Relaxed structures: AcScTeO6

In AcScTeO6, every Te atom was replaced by S, Se or W. Each began in the structure of AcScTeO6, and the atoms and the lattice relaxed within its symmetry.

AcScTeO6 (P312), relaxed in optB88-vdW (VASP):
{"group": "P312", "cell": {"a": 5.412, "c": 5.299}, "sites": [["Ac", "1d", "1/3", "2/3", 0.5], ["O", "6l", 0.3549, 0.0513, 0.7901], ["Sc", "1a", 0, 0, 0], ["Te", "1e", "2/3", "1/3", 0]]}

AcScTeO6 (P312), relaxed in r2SCAN+D3(BJ) (our DFT code):
{"group": "P312", "cell": {"a": 5.361, "c": 5.287}, "sites": [["Ac", "1d", "1/3", "2/3", 0.5], ["O", "6l", 0.3574, 0.0532, 0.7925], ["Sc", "1a", 0, 0, 0], ["Te", "1e", "2/3", "1/3", 0]]}

AcScSO6 (P312), relaxed in PBEsol (our DFT code):
{"group": "P312", "cell": {"a": 5.093, "c": 5.122}, "sites": [["Ac", "1d", "1/3", "2/3", 0.5], ["O", "6l", 0.3898, 0.0726, 0.8089], ["S", "1e", "2/3", "1/3", 0], ["Sc", "1a", 0, 0, 0]]}

AcScSO6 (P312), relaxed in optB88-vdW (VASP):
{"group": "P312", "cell": {"a": 5.139, "c": 5.156}, "sites": [["Ac", "1d", "1/3", "2/3", 0.5], ["O", "6l", 0.3889, 0.0726, 0.808], ["S", "1e", "2/3", "1/3", 0], ["Sc", "1a", 0, 0, 0]]}

AcScSO6 (P312), relaxed in r2SCAN+D3(BJ) (our DFT code):
{"group": "P312", "cell": {"a": 5.095, "c": 5.144}, "sites": [["Ac", "1d", "1/3", "2/3", 0.5], ["O", "6l", 0.3907, 0.0736, 0.8101], ["S", "1e", "2/3", "1/3", 0], ["Sc", "1a", 0, 0, 0]]}

AcScSeO6 (P312), relaxed in PBEsol (our DFT code):
{"group": "P312", "cell": {"a": 5.217, "c": 5.218}, "sites": [["Ac", "1d", "1/3", "2/3", 0.5], ["O", "6l", 0.3719, 0.062, 0.7988], ["Sc", "1a", 0, 0, 0], ["Se", "1e", "2/3", "1/3", 0]]}

AcScSeO6 (P312), relaxed in optB88-vdW (VASP):
{"group": "P312", "cell": {"a": 5.271, "c": 5.255}, "sites": [["Ac", "1d", "1/3", "2/3", 0.5], ["O", "6l", 0.37, 0.0615, 0.7973], ["Sc", "1a", 0, 0, 0], ["Se", "1e", "2/3", "1/3", 0]]}

AcScSeO6 (P312), relaxed in r2SCAN+D3(BJ) (our DFT code):
{"group": "P312", "cell": {"a": 5.217, "c": 5.235}, "sites": [["Ac", "1d", "1/3", "2/3", 0.5], ["O", "6l", 0.3735, 0.0637, 0.8003], ["Sc", "1a", 0, 0, 0], ["Se", "1e", "2/3", "1/3", 0]]}

AcScWO6 (P312), relaxed in PBEsol (our DFT code):
{"group": "P312", "cell": {"a": 5.319, "c": 5.25}, "sites": [["Ac", "1d", "1/3", "2/3", 0.5], ["O", "6l", 0.3555, 0.0521, 0.7914], ["Sc", "1a", 0, 0, 0], ["W", "1e", "2/3", "1/3", 0]]}

AcScWO6 (P312), relaxed in optB88-vdW (VASP):
{"group": "P312", "cell": {"a": 5.37, "c": 5.276}, "sites": [["Ac", "1d", "1/3", "2/3", 0.5], ["O", "6l", 0.355, 0.0525, 0.7903], ["Sc", "1a", 0, 0, 0], ["W", "1e", "2/3", "1/3", 0]]}

AcScWO6 (P312), relaxed in r2SCAN+D3(BJ) (our DFT code):
{"group": "P312", "cell": {"a": 5.333, "c": 5.26}, "sites": [["Ac", "1d", "1/3", "2/3", 0.5], ["O", "6l", 0.3562, 0.0545, 0.7917], ["Sc", "1a", 0, 0, 0], ["W", "1e", "2/3", "1/3", 0]]}

AcScSeO6 (P312), held on the lattice of AcScTeO6, relaxed in r2SCAN (our DFT code):
{"group": "P312", "cell": {"a": 5.372, "c": 5.313}, "sites": [["Ac", "1d", "1/3", "2/3", 0.5], ["O", "6l", 0.3751, 0.0653, 0.804], ["Sc", "1a", 0, 0, 0], ["Se", "1e", "2/3", "1/3", 0]]}

AcScSeO6 (P312), held on the lattice of AcScTeO6, relaxed in PBEsol (our DFT code):
{"group": "P312", "cell": {"a": 5.362, "c": 5.275}, "sites": [["Ac", "1d", "1/3", "2/3", 0.5], ["O", "6l", 0.3732, 0.0634, 0.802], ["Sc", "1a", 0, 0, 0], ["Se", "1e", "2/3", "1/3", 0]]}

AcScSeO6 (P312), held on the lattice of AcScTeO6, relaxed in optB88-vdW (VASP):
{"group": "P312", "cell": {"a": 5.412, "c": 5.299}, "sites": [["Ac", "1d", "1/3", "2/3", 0.5], ["O", "6l", 0.371, 0.0626, 0.7999], ["Sc", "1a", 0, 0, 0], ["Se", "1e", "2/3", "1/3", 0]]}

AcScSeO6 (P312), held on the lattice of AcScTeO6, relaxed in r2SCAN+D3(BJ) (our DFT code):
{"group": "P312", "cell": {"a": 5.361, "c": 5.287}, "sites": [["Ac", "1d", "1/3", "2/3", 0.5], ["O", "6l", 0.375, 0.0653, 0.8032], ["Sc", "1a", 0, 0, 0], ["Se", "1e", "2/3", "1/3", 0]]}
